Relaxed structures: HfZr2TiO8

In HfZr2TiO8, one O atom in 16 (4-fold site) was replaced by N, S or Cl. All runs used one cell of 24 atoms, in which the atoms and the lattice relaxed.

N substituting for O (4-fold site) in HfZr2TiO8 (Fmm2), 1 in 16, spin-polarized, relaxed in r2SCAN (VASP):
24
Lattice="-2.7114 2.7114 -5.2514 2.5376 -2.5376 -5.0807 -4.8961 -4.8961 0" pbc="T T T"
Ti -0.137 0.137 -10.181
O -3.688 -3.318 -8.729
O -1.578 -1.208 -8.729
Zr -2.573 -4.72 -7.732
Zr -0.176 -2.323 -7.732
O -1.068 1.068 -6.968
O -0.896 -4 -6.768
O -4.075 -0.821 -6.818
O 1.007 -1.007 -6.671
O -3.511 -3.474 -6.076
O -1.422 -1.385 -6.076
Hf -0.111 0.111 -5.172
Ti -2.546 -2.351 -4.99
N 1.291 -1.291 -4.281
O -3.785 -1.111 -4.252
O -1.322 -3.575 -4.178
O -1.486 1.486 -4.219
O -3.935 -3.675 -3.56
O -1.221 -0.961 -3.56
Zr -2.509 -4.83 -2.621
Zr -0.066 -2.388 -2.621
O -3.725 -3.962 -0.926
O -0.934 -1.171 -0.926
Hf -2.437 -2.459 -0.029

N substituting for O (4-fold site) in HfZr2TiO8 (Fmm2), 1 in 16, spin-polarized, relaxed in PBEsol (VASP) (doubtful: it relaxed to a cell whose proportions differ from the given one's by over 8%):
24
Lattice="-2.7162 2.7162 -5.2229 2.528 -2.528 -5.0386 -4.8661 -4.8661 0" pbc="T T T"
Ti -0.161 0.161 -10.1
O -3.688 -3.281 -8.68
O -1.585 -1.178 -8.68
Zr -2.57 -4.674 -7.683
Zr -0.192 -2.296 -7.683
O -1.064 1.064 -6.912
O -4.052 -0.814 -6.765
O -0.883 -3.983 -6.719
O 1.014 -1.014 -6.603
O -3.483 -3.455 -6.041
O -1.411 -1.383 -6.041
Hf -0.114 0.114 -5.133
Ti -2.54 -2.326 -4.949
N 1.279 -1.279 -4.232
O -3.781 -1.086 -4.214
O -1.496 1.496 -4.171
O -1.317 -3.549 -4.14
O -3.918 -3.636 -3.545
O -1.23 -0.948 -3.545
Zr -2.506 -4.799 -2.61
Zr -0.067 -2.36 -2.61
O -3.701 -3.948 -0.929
O -0.918 -1.165 -0.929
Hf -2.423 -2.443 -0.037

S substituting for O (4-fold site) in HfZr2TiO8 (Fmm2), 1 in 16, relaxed in r2SCAN (VASP):
24
Lattice="-2.2582 2.2582 -5.0947 2.9364 -2.9364 -5.7502 -5.1063 -5.1063 0" pbc="T T T"
O -2.91 -4.115 -8.984
O -0.992 -2.197 -8.984
Zr -4.445 -3.16 -8.01
Zr -1.946 -0.661 -8.01
O 1.9 -1.9 -7.524
O -0.721 -4.386 -7.269
O -3.378 -1.728 -7.048
O -0.904 0.904 -6.889
O -3.556 -4.069 -6.248
O -1.037 -1.551 -6.248
Hf 0.157 -5.263 -5.541
Ti -2.432 -2.674 -5.497
Hf 0.076 -0.076 -5.209
S 1.826 -1.826 -4.731
O -1.201 -3.905 -4.637
O -3.455 -1.652 -4.298
O -1.224 1.224 -4.307
O -3.812 -4.292 -3.635
O -0.815 -1.294 -3.635
Zr -4.759 -2.807 -2.623
Zr -2.299 -0.347 -2.623
O -3.719 -3.852 -0.917
O -1.254 -1.387 -0.917
Ti 0.145 -0.145 -0.604

S substituting for O (4-fold site) in HfZr2TiO8 (Fmm2), 1 in 16, relaxed in PBEsol (VASP) (doubtful: it relaxed to a cell whose proportions differ from the given one's by over 8%):
24
Lattice="-2.2442 2.2442 -5.0551 2.9417 -2.9417 -5.7264 -5.077 -5.077 0" pbc="T T T"
O -2.88 -4.117 -8.935
O -0.96 -2.197 -8.935
Zr -4.401 -3.158 -7.964
Zr -1.919 -0.676 -7.964
O 1.909 -1.909 -7.475
O -0.706 -4.371 -7.227
O -3.353 -1.724 -6.987
O -0.89 0.89 -6.846
O -3.515 -4.059 -6.213
O -1.018 -1.562 -6.213
Hf 0.172 -5.249 -5.515
Ti -2.415 -2.662 -5.454
Hf 0.085 -0.085 -5.178
S 1.835 -1.835 -4.714
O -1.178 -3.899 -4.599
O -3.438 -1.639 -4.256
O -1.216 1.216 -4.263
O -3.777 -4.273 -3.62
O -0.804 -1.3 -3.62
Zr -4.726 -2.795 -2.609
Zr -2.282 -0.351 -2.609
O -3.691 -3.831 -0.923
O -1.246 -1.386 -0.923
Ti 0.148 -0.148 -0.611

Cl substituting for O (4-fold site) in HfZr2TiO8 (Fmm2), 1 in 16, spin-polarized, relaxed in r2SCAN (VASP):
24
Lattice="-2.2935 2.2935 -5.0763 2.9475 -2.9475 -5.7072 -5.1032 -5.1032 0" pbc="T T T"
O -2.981 -4.141 -8.918
O -0.962 -2.122 -8.918
Zr -4.403 -3.048 -7.95
Zr -2.056 -0.7 -7.95
O 1.942 -1.942 -7.533
O -0.753 -4.35 -7.146
O -3.507 -1.596 -6.915
O -0.961 0.961 -6.926
O -3.612 -4.091 -6.248
O -1.012 -1.491 -6.248
Hf 0.221 -5.324 -5.467
Ti -2.367 -2.736 -5.436
Hf 0.021 -0.021 -5.208
Cl 1.812 -1.812 -4.757
O -1.107 -3.997 -4.46
O -1.265 1.265 -4.363
O -3.521 -1.583 -4.179
O -3.799 -4.295 -3.637
O -0.808 -1.304 -3.637
Zr -4.735 -2.756 -2.621
Zr -2.347 -0.368 -2.621
O -3.747 -3.823 -0.899
O -1.28 -1.356 -0.899
Ti 0.198 -0.198 -0.758

Cl substituting for O (4-fold site) in HfZr2TiO8 (Fmm2), 1 in 16, spin-polarized, relaxed in PBEsol (VASP) (doubtful: it relaxed to a cell whose proportions differ from the given one's by over 8%):
24
Lattice="-2.2806 2.2806 -5.0559 2.934 -2.934 -5.6871 -5.0592 -5.0592 0" pbc="T T T"
O -2.953 -4.098 -8.903
O -0.961 -2.106 -8.903
Zr -4.376 -3.043 -7.917
Zr -2.016 -0.683 -7.917
O 1.864 -1.864 -7.462
O -0.751 -4.308 -7.148
O -3.442 -1.617 -6.885
O -0.906 0.906 -6.904
O -3.53 -4.028 -6.196
O -1.031 -1.529 -6.196
Hf 0.198 -5.257 -5.477
Ti -2.383 -2.676 -5.379
Hf 0.03 -0.03 -5.195
Cl 1.81 -1.81 -4.737
O -1.131 -3.928 -4.471
O -1.223 1.223 -4.298
O -3.478 -1.581 -4.198
O -3.75 -4.265 -3.625
O -0.794 -1.309 -3.625
Zr -4.722 -2.757 -2.616
Zr -2.302 -0.337 -2.616
O -3.694 -3.789 -0.928
O -1.27 -1.365 -0.928
Ti 0.186 -0.186 -0.704
